Relaxed structures from a DFT study of Sb on Pb's site in Pb2ZrTiO6 (R3m)

They can include metastable forms and reference structures, such as a clean host or a free molecule. Learned potentials proposed many of the starting structures, and made any amorphous part.

A periodic cell (O36Pb11SbTi6Zr6, charge +2, atomic moments summing to 0.8 μB), relaxed in r2SCAN:
60
Lattice="5.7339 -6.621 -4.7477 -2.867 8.2762 -4.7477 5.7339 6.621 4.7477" pbc="T T T"
O 4.149 2.141 -7.88
Ti 2.826 1.606 -6.158
O 2.873 3.308 -5.417
O 5.71 -1.646 -5.348
O 4.278 0.867 -5.274
O 1.366 5.814 -5.264
O 4.294 5.817 -5.259
O 7.217 6.203 -5.045
Pb 5.619 3.201 -4.762
Sb 8.601 7.761 -4.408
Zr 5.718 -0.019 -3.885
Zr 8.554 4.75 -3.855
Zr 2.823 4.955 -3.897
O 7.289 8.749 -3.12
O 4.207 -1.032 -2.907
O 7.17 -0.993 -2.862
O 1.338 4.033 -2.878
O 4.332 4.023 -2.884
O 1.478 8.973 -2.859
O 4.23 8.96 -2.875
O 5.676 1.681 -2.793
O 7.046 3.991 -2.843
O 2.855 6.642 -2.78
O 8.609 6.588 -2.787
Pb 5.83 -3.184 -2.498
Pb 8.599 1.599 -2.451
Pb 0.055 6.523 -2.485
Pb 5.557 6.584 -2.46
Pb 2.798 1.731 -2.438
Ti 2.914 -1.567 -1.523
Ti 8.579 -1.619 -1.491
Ti -0.019 3.258 -1.457
Ti 5.693 3.29 -1.47
Ti 2.83 8.255 -1.516
O 2.962 0.072 -0.667
O 8.414 0.071 -0.659
O 5.669 4.972 -0.572
O 2.881 10.011 -0.647
O 1.429 2.546 -0.509
O 4.247 2.531 -0.498
O 7.093 2.515 -0.459
O 9.952 2.563 -0.518
O 1.425 7.482 -0.493
O 4.263 7.484 -0.51
O 7.125 7.497 -0.524
O 4.139 12.808 -0.371
Pb 5.75 -0.007 -0.069
Pb 2.84 4.916 -0.071
Pb 8.572 4.887 -0.069
Pb 5.731 9.829 -0.018
Zr 2.883 1.64 0.874
Zr 8.588 1.627 0.854
Zr 5.687 6.588 0.91
O 4.15 5.702 1.893
O 7.216 5.665 1.853
O 5.701 8.339 1.932
O 4.376 10.665 1.868
O 2.807 3.307 2.037
O 8.426 3.286 2.031
Pb 5.91 3.366 2.213

A periodic cell (O36Pb11SbTi6Zr6, charge +2, atomic moments summing to 0.8 μB), relaxed in r2SCAN:
60
Lattice="5.7339 -6.621 -4.7477 -2.867 8.2762 -4.7477 5.7339 6.621 4.7477" pbc="T T T"
O 3.954 2.512 -7.888
Ti 2.875 1.676 -6.187
O 4.312 0.816 -5.409
O 7.175 5.623 -5.411
O 2.82 3.28 -5.277
O 1.463 5.834 -5.343
O 5.758 -1.732 -5.224
O 4.382 5.832 -5.221
O 4.65 -4.448 -5.128
Pb 5.876 3.369 -4.873
Pb 2.874 -1.544 -4.837
Pb 0.035 3.369 -4.823
Sb 8.137 8.541 -4.439
Zr 5.784 0.023 -3.875
Zr 2.907 4.977 -3.921
Zr 8.638 4.978 -3.945
O 8.365 6.899 -3.154
O 4.262 -0.848 -2.87
O 5.847 1.808 -2.93
O 1.267 4.209 -2.91
O 7.037 4.236 -2.896
O 2.781 6.724 -2.883
O 7.321 -0.767 -2.756
O 4.311 4.073 -2.762
O 1.348 8.996 -2.805
O 4.097 9.121 -2.836
O 7.143 9.137 -2.809
Pb 5.517 -3.191 -2.58
Pb 8.601 1.795 -2.597
Pb 2.878 1.662 -2.504
Pb 5.751 6.518 -2.502
Pb 0.193 6.652 -2.515
Ti 8.595 -1.697 -1.523
Ti 2.809 -1.624 -1.517
Ti 0.095 3.344 -1.539
Ti 5.712 3.328 -1.545
Ti 2.893 8.28 -1.5
O 7.322 2.506 -0.683
O 1.628 2.592 -0.704
O 2.954 0.001 -0.578
O 1.456 7.344 -0.587
O 4.289 7.424 -0.552
O 7.237 7.356 -0.599
O 4.369 12.305 -0.569
O 4.434 2.403 -0.509
O 5.771 4.928 -0.535
O 2.77 9.815 -0.4
O 9.006 -0.115 -0.341
Pb 5.504 -0.049 -0.117
Pb 2.879 5.004 -0.091
Zr 2.83 1.686 0.816
Zr 8.384 1.719 0.875
Zr 5.738 6.651 0.866
O 8.715 3.434 1.828
O 5.828 8.417 1.819
O 2.857 3.419 1.863
O 4.311 5.672 1.897
O 7.273 5.721 1.877
O 4.249 10.641 2.028
Pb 5.593 3.498 2.181

A periodic cell (O36Pb11SbTi6Zr6, charge +3), relaxed in HSE06:
60
Lattice="5.7339 -6.621 -4.7477 -2.867 8.2762 -4.7477 5.7339 6.621 4.7477" pbc="T T T"
O 4.063 2.468 -7.699
O 1.519 2.728 -7.561
Ti 2.908 1.713 -6.143
O 7.143 5.512 -5.462
O 4.26 0.723 -5.393
O 1.439 5.706 -5.316
O 5.853 -1.805 -5.206
O 2.986 3.254 -5.2
O 4.384 5.956 -5.246
Pb 2.934 -1.555 -4.772
Pb 5.78 3.35 -4.788
Pb 2.744 8.113 -4.836
Sb 5.412 -6.047 -4.396
Zr 8.583 5.054 -3.974
Zr 5.847 0.017 -3.841
Zr 2.821 4.885 -3.821
O 8.42 7.059 -3.448
O 4.316 -0.921 -2.871
O 5.623 1.781 -2.908
O 7.134 4.145 -2.887
O 2.692 6.689 -2.901
O 4.218 8.962 -2.855
O 4.434 4.224 -2.837
O 1.413 9.085 -2.782
O 7.376 -0.66 -2.717
O 1.436 3.907 -2.698
Pb 2.919 1.496 -2.466
Pb 8.665 1.715 -2.537
Pb 5.657 6.554 -2.538
Pb 0.146 6.725 -2.455
Pb 5.682 -3.151 -2.45
Ti 8.662 -1.749 -1.561
Ti -0.096 3.4 -1.6
Ti 2.848 -1.675 -1.47
Ti 5.702 3.334 -1.53
Ti 2.9 8.294 -1.484
O 1.025 1.71 -0.596
O 7.11 2.383 -0.63
O 4.147 2.575 -0.586
O 5.782 4.904 -0.555
O 4.247 7.306 -0.633
O 7.187 7.444 -0.65
O 1.427 7.459 -0.557
O 4.34 12.34 -0.622
O 3.092 -0.095 -0.508
O 9.375 -0.052 -0.446
O 10.091 2.4 -0.445
O 3.024 9.827 -0.43
Pb 2.994 5.012 -0.119
Pb 5.613 9.892 -0.13
Zr 5.769 6.634 0.843
Zr 2.885 1.641 0.861
Zr 8.393 1.776 0.852
O 5.476 8.406 1.716
O 2.708 3.422 1.828
O 8.524 3.458 1.829
O 4.34 5.562 1.8
O 7.32 5.852 1.893
O 4.371 10.844 1.997
Pb 5.708 3.469 2.192

A periodic cell (O36Pb11SbTi6Zr6, charge +2, net moment 1 μB), relaxed in HSE06:
60
Lattice="5.7339 -6.621 -4.7477 -2.867 8.2762 -4.7477 5.7339 6.621 4.7477" pbc="T T T"
O 3.118 0.277 -7.923
O 1.791 2.512 -7.913
O 4.337 2.512 -7.569
Ti 2.863 1.675 -6.175
O 5.697 -1.727 -5.26
O 4.243 0.764 -5.349
O 2.881 3.258 -5.28
O 7.128 5.738 -5.343
O 4.285 5.827 -5.322
O 1.327 5.821 -5.225
Pb 5.703 3.375 -4.771
Sb -2.391 8.546 -4.426
Zr 8.575 4.987 -3.973
Zr 5.69 0.017 -3.862
Zr 2.801 4.957 -3.889
O 7.177 -0.879 -2.873
O 5.668 1.78 -2.922
O 4.385 4.107 -2.926
O -1.274 4.274 -2.912
O 2.933 6.695 -2.886
O 4.145 -0.793 -2.776
O 7.139 4.104 -2.835
O 4.392 8.981 -2.845
O 1.636 9.095 -2.833
O 1.465 3.984 -2.712
Pb 5.989 -3.19 -2.533
Pb 8.574 1.662 -2.521
Pb 2.904 1.822 -2.515
Pb -0.03 6.539 -2.465
Pb 5.526 6.614 -2.495
Ti 2.886 -1.698 -1.51
Ti 8.667 -1.621 -1.504
Ti -0.11 3.321 -1.538
Ti 5.776 3.35 -1.522
Ti 2.833 8.286 -1.481
O 4.181 2.478 -0.664
O 9.847 2.595 -0.718
O 7.161 7.455 -0.664
O 4.299 12.262 -0.692
O 8.514 0 -0.601
O 5.684 4.92 -0.566
O 4.267 7.345 -0.599
O 1.458 7.414 -0.557
O 7.057 2.446 -0.528
O 2.461 -0.112 -0.356
O 1.079 2.169 -0.401
O 2.976 9.831 -0.447
Pb 5.971 -0.058 -0.062
Pb 2.855 5.122 -0.086
Pb 5.573 9.97 -0.112
Pb 8.592 4.977 -0.028
Zr 8.652 1.677 0.809
Zr 3.103 1.728 0.907
Zr 5.714 6.67 0.859
O 8.602 3.413 1.84
O 7.151 5.675 1.849
O 5.583 8.422 1.802
O 2.763 3.423 1.853
O 4.189 5.738 1.852
Pb 5.885 3.534 2.181

A periodic cell (O36Pb11SbTi6Zr6, charge +1), relaxed in HSE06:
60
Lattice="5.7339 -6.621 -4.7477 -2.867 8.2762 -4.7477 5.7339 6.621 4.7477" pbc="T T T"
Sb 2.872 1.674 -9.101
O 4.165 2.412 -7.745
Ti 2.862 1.647 -6.118
O 5.737 -1.667 -5.322
O 4.282 0.825 -5.326
O 2.865 3.288 -5.316
O 1.436 5.818 -5.32
O 4.3 5.804 -5.317
O 7.151 5.778 -5.325
Pb 2.87 8.23 -4.758
Pb 2.894 -1.672 -4.741
Pb 5.755 3.341 -4.745
Zr 5.744 0.021 -3.865
Zr 2.866 4.947 -3.878
Zr 8.601 4.912 -3.897
O 8.609 6.787 -3.001
O 7.298 9.015 -2.996
O 4.23 -0.891 -2.885
O 7.217 -0.911 -2.872
O 5.734 1.767 -2.882
O 1.331 4.116 -2.882
O 4.393 4.112 -2.874
O 7.084 4.111 -2.865
O 2.869 6.699 -2.874
O 1.507 9.033 -2.862
O 4.231 9.033 -2.859
Pb 5.771 -3.162 -2.45
Pb 2.839 1.626 -2.399
Pb 8.658 1.642 -2.419
Pb 0.107 6.538 -2.424
Pb 5.618 6.565 -2.42
Ti 2.864 -1.649 -1.477
Ti 8.622 -1.645 -1.474
Ti 0.005 3.284 -1.469
Ti 5.738 3.313 -1.493
Ti 2.867 8.283 -1.484
O 2.879 -0.003 -0.593
O 8.574 -0.001 -0.59
O 1.432 2.487 -0.582
O 4.302 2.477 -0.578
O 7.159 2.491 -0.567
O 10.031 2.486 -0.577
O 5.711 4.954 -0.574
O 1.447 7.428 -0.575
O 4.283 7.433 -0.572
O 7.178 7.44 -0.572
O 2.86 9.916 -0.554
O 4.318 12.39 -0.58
Pb 2.848 4.979 -0.011
Pb 5.714 9.95 0.007
Zr 2.941 1.684 0.86
Zr 8.538 1.678 0.856
Zr 5.725 6.615 0.9
O 2.842 3.389 1.878
O 8.608 3.393 1.867
O 4.204 5.726 1.868
O 7.24 5.715 1.863
O 5.718 8.383 1.852
O 4.369 10.726 1.876
Pb 5.757 3.413 2.328

A periodic cell (O36Pb11SbTi6Zr6, net moment 1 μB), relaxed in HSE06:
60
Lattice="5.7339 -6.621 -4.7477 -2.867 8.2762 -4.7477 5.7339 6.621 4.7477" pbc="T T T"
O 4.344 2.481 -7.209
Ti 2.92 1.679 -6.118
O 7.068 5.637 -5.354
O 5.667 -1.671 -5.344
O 4.299 5.68 -5.349
O 1.438 5.782 -5.332
O 4.137 0.715 -5.159
O 2.701 3.213 -5.154
Pb 5.723 3.459 -4.851
Pb 2.981 -1.592 -4.773
Pb 0.048 3.292 -4.786
Sb 8.509 8.23 -4.5
Zr 5.809 0.03 -3.883
Zr 8.592 4.932 -3.949
Zr 2.87 4.974 -3.89
O 8.652 6.806 -3.024
O 7.363 9.062 -3.031
O 4.321 -0.97 -2.891
O 7.23 -0.998 -2.883
O 4.354 4.093 -2.854
O 7.095 4.081 -2.865
O 1.257 4.202 -2.871
O 2.77 6.726 -2.885
O 1.551 9.141 -2.921
O 5.669 1.707 -2.82
O 4.298 8.986 -2.811
Pb 5.642 -3.115 -2.483
Pb 8.716 1.808 -2.464
Pb 0.117 6.476 -2.453
Pb 3.077 1.631 -2.449
Pb 5.673 6.671 -2.394
Ti 2.804 -1.701 -1.507
Ti 8.566 -1.604 -1.508
Ti 0.04 3.282 -1.499
Ti 5.751 3.326 -1.498
Ti 2.875 8.26 -1.493
O 8.522 -0.066 -0.568
O 3.038 -0.017 -0.585
O 10.049 2.44 -0.605
O 4.329 2.495 -0.568
O 7.173 2.479 -0.559
O 1.457 2.573 -0.56
O 4.236 7.408 -0.556
O 7.082 7.419 -0.646
O 1.383 7.457 -0.607
O 2.834 9.898 -0.571
O 5.686 4.943 -0.546
O 4.341 12.441 -0.528
Pb 5.586 0.036 -0.064
Pb 2.954 4.84 -0.044
Zr 8.524 1.681 0.848
Zr 2.688 1.534 0.878
Zr 5.767 6.59 0.915
O 2.968 3.338 1.788
O 5.73 8.388 1.841
O 8.657 3.372 1.893
O 4.232 5.701 1.89
O 7.331 5.785 1.875
O 4.287 10.664 1.871
Pb 5.411 3.191 2.177

A periodic cell (O36Pb11SbTi6Zr6, charge -1), relaxed in HSE06:
60
Lattice="5.7339 -6.621 -4.7477 -2.867 8.2762 -4.7477 5.7339 6.621 4.7477" pbc="T T T"
Sb 2.905 1.62 -9.255
O 3.012 0.192 -7.699
O 4.433 2.561 -6.971
Ti 2.923 1.687 -6.104
O 5.648 -1.649 -5.372
O 4.292 5.633 -5.367
O 7.016 5.562 -5.38
O 1.447 5.772 -5.337
O 4.104 0.713 -5.081
O 2.649 3.195 -5.092
Pb 5.703 3.466 -4.968
Pb 2.967 -1.595 -4.78
Pb 0.032 3.302 -4.801
Zr 8.564 5.005 -3.982
Zr 5.805 0.032 -3.892
Zr 2.881 4.981 -3.894
O 7.409 9.066 -3.014
O 4.338 -1.009 -2.902
O 7.21 -1.034 -2.894
O 1.234 4.237 -2.881
O 2.79 6.726 -2.881
O 1.529 9.13 -2.921
O 5.689 1.677 -2.774
O 4.347 4.086 -2.832
O 7.151 4.091 -2.819
O 4.318 8.989 -2.808
Pb 5.655 -3.12 -2.492
Pb 3.111 1.661 -2.468
Pb 8.658 1.933 -2.486
Pb 0.1 6.446 -2.474
Pb 5.677 6.683 -2.369
Ti 2.823 -1.707 -1.528
Ti 8.565 -1.58 -1.527
Ti 0.03 3.283 -1.525
Ti 5.765 3.343 -1.5
Ti 2.871 8.26 -1.492
O 8.45 -0.092 -0.561
O 3.11 -0.009 -0.629
O 4.355 2.511 -0.559
O 10.042 2.476 -0.612
O 1.467 2.619 -0.591
O 4.241 7.413 -0.551
O 7.063 7.411 -0.634
O 1.381 7.46 -0.6
O 2.844 9.89 -0.568
O 7.186 2.489 -0.545
O 5.695 4.955 -0.536
O 4.375 12.473 -0.499
Pb 5.576 0.064 -0.073
Pb 2.93 4.782 -0.057
Zr 8.573 1.65 0.845
Zr 2.572 1.448 0.859
Zr 5.75 6.589 0.939
O 2.927 3.292 1.748
O 5.736 8.401 1.836
O 4.266 10.668 1.827
O 8.658 3.352 1.895
O 4.205 5.662 1.87
O 7.338 5.791 1.872
Pb 5.332 3.129 2.108
